Relaxed structures: WN

The crystal structure of WN was changed from P63mc to C2/m, P63/mmc, wurtzite or zinc blende. The composition was held, and the atoms and the lattice relaxed within each structure's symmetry.

WN (F-43m), unstable to distortion according to a learned potential, relaxed in PBEsol (GPAW):
{"group": "F-43m", "cell": {"a": 4.618}, "sites": [["N", "4d", 0.25, 0.25, 0.75], ["W", "4a", 0, 0, 0]]}
